Crystal record: Mg4La2NdAg4 (Immm)

Mg4La2NdAg4 was built from Mg4La3Ag4 (Immm) by replacing 33.3% of the La by Nd in an ordered pattern.

Method
Structure relaxed by PBEsol in the program VASP. Also run on that structure: r2SCAN (VASP). Relaxed separately: the machine-learned potential PET-OMat-S.

Computing times, on virtual CPUs of a shared Intel Xeon server
Method | k-points | One run
PBEsol (VASP) | 7×7×7 | 25 min on 16 CPUs
r2SCAN (VASP) | 7×7×7 | 26 min on 16 CPUs
PET-OMat-S | n/a | under 1 s on 1 CPU
One run is the wall time to compute the 11-atom cell from scratch, at fixed geometry with those k-points, plus any analysis of its bands, orbitals and charges, which differs between methods.

PBEsol: Without U the 4f levels lie too near the Fermi level. r2SCAN: Without U the 4f levels lie too near the Fermi level. The spins were started parallel, and another order may lie lower.

Structure
The crystal is orthorhombic (Immm). Its primitive cell in JSON:
{"lattice_angstrom": [[-4.3999, 0.0, 0.0], [0.0, 8.0302, 0.0], [2.2, -4.0151, -7.489]], "species": ["Mg", "Mg", "Mg", "Mg", "Ag", "Ag", "Ag", "Ag", "Nd", "La", "La"], "fractional": [[0.6758, 0.9835, 0.3515], [0.3242, 0.0165, 0.6485], [0.6758, 0.368, 0.3515], [0.3242, 0.632, 0.6485], [0.5, 0.691, 0.0], [0.5, 0.309, 0.0], [0.7772, 0.7772, 0.5544], [0.2228, 0.2228, 0.4456], [0.0, 0.0, 0.0], [0.1172, 0.6172, 0.2344], [0.8828, 0.3828, 0.7656]]}

Stability
At 0 K, PET-OMat-S finds no imaginary vibration in a supercell of 22 atoms.

Properties
Method | Formation energy (eV/atom) | Spin moment per atom (μB) | Volume per atom (Å³) | Bulk modulus (GPa)
PBEsol | −0.216 | 0.35 | 24.05 | n/a
PET-OMat-S | −0.244 | n/a | 25.00 | 48
r2SCAN | n/a | 0.36 | n/a | n/a

It has no band gap in PBEsol, and the states at the Fermi level are mainly Nd f.